Relaxed structures: NiAgSe3

The outermost plane of Se on both faces of a (010) film of NiAgSe3 was replaced by S or Te. The film has 20 atoms in its cell. They relaxed, at the in-plane lattice that an earlier step gave it.

A (010) film of NiAgSe3, about 12 Å thick (on the ordered crystal's own axes), relaxed in PBEsol:
20
Lattice="6.332 -0.0035 0 -2.3712 5.2836 0 0 0 23.2857" pbc="T T F"
Se 2.157 0.741 6.498
Se 1.804 4.539 6.498
Ni 0 0 7.079
Ag 3.074 1.759 8.685
Ag 0.887 3.521 8.685
Se -0.542 1.356 8.841
Se 4.502 3.924 8.841
Ni 0 0 10.696
Se 2.21 0.854 10.957
Se 1.751 4.426 10.957
Se -0.23 1.786 12.328
Se 4.19 3.494 12.328
Ni 1.98 2.64 12.589
Se 2.522 1.284 14.445
Se 1.439 3.996 14.445
Ag 5.239 0.878 14.6
Ag -1.278 4.402 14.6
Ni 1.98 2.64 16.207
Se -0.176 1.899 16.788
Se 4.137 3.381 16.788

A (010) film of NiAgSe3, about 12 Å thick (on the ordered crystal's own axes), relaxed in r2SCAN:
20
Lattice="6.332 -0.0035 0 -2.3712 5.2836 0 0 0 23.2857" pbc="T T F"
Se 2.169 0.724 6.306
Se 1.792 4.557 6.306
Ni 0 0 6.968
Ag 3.039 1.693 8.58
Ag 0.922 3.587 8.58
Se -0.501 1.356 8.769
Se 4.461 3.924 8.769
Ni 0 0 10.661
Se 2.238 0.846 10.953
Se 1.723 4.434 10.953
Se -0.257 1.794 12.332
Se 4.218 3.486 12.332
Ni 1.98 2.64 12.625
Se 2.481 1.284 14.517
Se 1.48 3.996 14.517
Ag 5.274 0.943 14.706
Ag -1.313 4.337 14.706
Ni 1.98 2.64 16.317
Se -0.189 1.916 16.979
Se 4.15 3.364 16.979

A (010) film of NiAgSe3, about 12 Å thick (on the ordered crystal's own axes), with S for the outermost Se, spin-polarized, relaxed in PBEsol:
20
Lattice="6.332 -0.0035 0 -2.3712 5.2836 0 0 0 23.2896" pbc="T T F"
S 2.242 0.59 6.63
S 1.718 4.69 6.63
Ni 0 0 7.115
Ag 3.053 1.749 8.636
Ag 0.908 3.531 8.636
Se -0.496 1.385 8.863
Se 4.457 3.895 8.863
Ni 0 0 10.717
Se 2.219 0.852 10.947
Se 1.742 4.428 10.947
Se -0.238 1.788 12.342
Se 4.199 3.492 12.342
Ni 1.98 2.64 12.573
Se 2.476 1.255 14.427
Se 1.485 4.025 14.427
Ag 5.26 0.888 14.654
Ag -1.299 4.392 14.654
Ni 1.98 2.64 16.174
S -0.262 2.05 16.66
S 4.223 3.23 16.66

A (010) film of NiAgSe3, about 12 Å thick (on the ordered crystal's own axes), with S for the outermost Se, spin-polarized, relaxed in r2SCAN (doubtful):
20
Lattice="6.332 -0.0035 0 -2.3712 5.2836 0 0 0 23.2896" pbc="T T F"
S 2.319 0.654 6.37
S 1.642 4.626 6.37
Ni 0 0 6.95
Ag 3.05 1.723 8.496
Ag 0.911 3.557 8.496
Se -0.483 1.351 8.797
Se 4.444 3.929 8.797
Ni 0 0 10.703
Se 2.258 0.855 10.921
Se 1.703 4.425 10.921
Se -0.277 1.785 12.369
Se 4.238 3.495 12.369
Ni 1.98 2.64 12.587
Se 2.463 1.289 14.492
Se 1.498 3.991 14.492
Ag 5.263 0.913 14.793
Ag -1.302 4.367 14.793
Ni 1.98 2.64 16.339
S -0.338 1.986 16.919
S 4.299 3.294 16.919

A (010) film of NiAgSe3, about 12 Å thick (on the ordered crystal's own axes), with Te for the outermost Se, relaxed in PBEsol:
20
Lattice="6.332 -0.0035 0 -2.3712 5.2836 0 0 0 23.2896" pbc="T T F"
Te 2.132 0.992 6.281
Te 1.829 4.288 6.281
Ni 0 0 7.043
Ag 3.096 1.774 8.738
Ag 0.865 3.506 8.738
Se 5.738 1.309 8.808
Se -1.777 3.971 8.808
Ni 0 0 10.68
Se 2.2 0.856 10.969
Se 1.761 4.424 10.969
Se -0.22 1.784 12.32
Se 4.18 3.496 12.32
Ni 1.98 2.64 12.61
Se 2.574 1.327 14.481
Se 1.386 3.953 14.481
Ag 5.217 0.862 14.552
Ag -1.256 4.418 14.552
Ni 1.98 2.64 16.246
Te -0.151 1.648 17.009
Te 4.112 3.632 17.009

A (010) film of NiAgSe3, about 12 Å thick (on the ordered crystal's own axes), with Te for the outermost Se, relaxed in r2SCAN:
20
Lattice="6.332 -0.0035 0 -2.3712 5.2836 0 0 0 23.2896" pbc="T T F"
Te 2.134 0.967 6.078
Te 1.827 4.313 6.078
Ni 0 0 6.953
Ag 3.063 1.696 8.604
Ag 0.897 3.584 8.604
Se -0.548 1.316 8.754
Se 4.509 3.964 8.754
Ni 0 0 10.662
Se 2.23 0.854 10.952
Se 1.731 4.427 10.952
Se -0.249 1.787 12.338
Se 4.21 3.494 12.338
Ni 1.98 2.64 12.628
Se 2.528 1.324 14.536
Se 1.433 3.956 14.536
Ag 5.249 0.94 14.686
Ag -1.288 4.34 14.686
Ni 1.98 2.64 16.336
Te -0.154 1.673 17.211
Te 4.115 3.607 17.211
